Computed properties of MgBeMn2Te4 (Cm)

MgBeMn2Te4 was derived from MgHgZn2Te4 (R3m; itself made from ZnTe by substitution) by replacing Zn by Mn, then replacing Hg by Be.

Our DFT code relaxed the cell in PBEsol, with our DFT code's soft PAW datasets, plane waves to 420 eV, Gaussian smearing of 0.02 eV. That geometry also served for evGW@r2SCAN (VASP) and r2SCAN (our DFT code).

Computing times, on virtual CPUs of a shared AMD EPYC server
Method | k-points | One run
PBEsol (our DFT code) | 6×4×6 | 2.4 min on 2 CPUs
r2SCAN (our DFT code) | 6×4×6 | 68 s on 4 CPUs
r2SCAN50 (our DFT code) | 4×2×4 | 2.3 min on 8 CPUs
HSE06 (our DFT code) | 4×2×4 | 73 s on 8 CPUs
G0W0@r2SCAN (VASP) | 3×2×3 | not given
evGW@r2SCAN (VASP) | 2×2×2 | not given
PBEsol+DMFT (w2dynamics) | 10×10×10 | not given
One run is the wall time to compute the 16-atom cell from scratch, at fixed geometry with those k-points, plus any analysis of its bands, orbitals and charges, which differs between methods. Semilocal runs correct the energies, forces and stresses of HSE06 (our DFT code) for a coarse k-mesh, and a single run's time leaves them out. DMFT's k-points and times are for primitive cells, which can have fewer atoms, and one run covers its bands and all the iterations of its loop.

The evGW@r2SCAN gap is rough, as its basis and k-mesh aren't fully converged. evGW@r2SCAN tends to overestimate gaps. Spin-orbit coupling is left out of the properties listed below, though the crystal holds Te. The formation energy's elemental references include antiferromagnetic fcc Mn. Bulk MgBeMn2Te4 was computed with one antiparallel order, which can lower its symmetry. At its relaxed geometry under PBEsol, the parallel order ends about 220 meV per magnetic atom higher, and no other order was tried.

The crystal is monoclinic, Cm (No. 8), with a = 7.303 Å, b = 4.280 Å, c = 14.630 Å, β = 100.1°. Its sites are Mg 2a (0.876, 0, 0.6376); Mn 2a (0.126, 0, 0.3723), 2a (0.375, 0, 0.1191); Te 2a (0.944, 0, 0.8317), 2a (0.183, 0, 0.5560), 2a (0.436, 0, 0.3029), 2a (0.684, 0, 0.0497); Be 2a (0.627, 0, 0.8807).

At 0 K, PBEsol finds no imaginary vibration at the zone centre. The machine-learned potential SevenNet-l3i5 relaxes the crystal into a higher symmetry, or very nearly so.

Property | Method and value
Band gap (eV) | PBEsol gives 0.99, evGW@r2SCAN gives 3.33, r2SCAN gives 1.76
Formation energy (eV/atom) | PBEsol gives −0.221
Volume per atom (Å³) | PBEsol gives 28.14
Bulk modulus (GPa) | PBEsol gives 42

In PBEsol the gap is indirect; the valence edge is mainly Te p and Mn d; the conduction edge is mainly Mn d. r2SCAN50 typically makes a semiconductor's gap 2.2 eV too wide. The hybrid r2SCAN50 in our DFT code disagrees on the band gap, giving 4.91 eV. Dynamical mean-field theory (PBEsol+DMFT in w2dynamics; U = 6 eV and J = 0.76 eV on Mn d; a static U of 2 eV on Te p) describes the paramagnet at 600 K. Such results depend on U and J, and a gap is typically 0.6 eV off. The paramagnet is an insulator, whose states are 31% Mn d just below the gap and 8% just above. It has a gap of about 1.7 eV and unscreened d moments of up to 4.8 μB.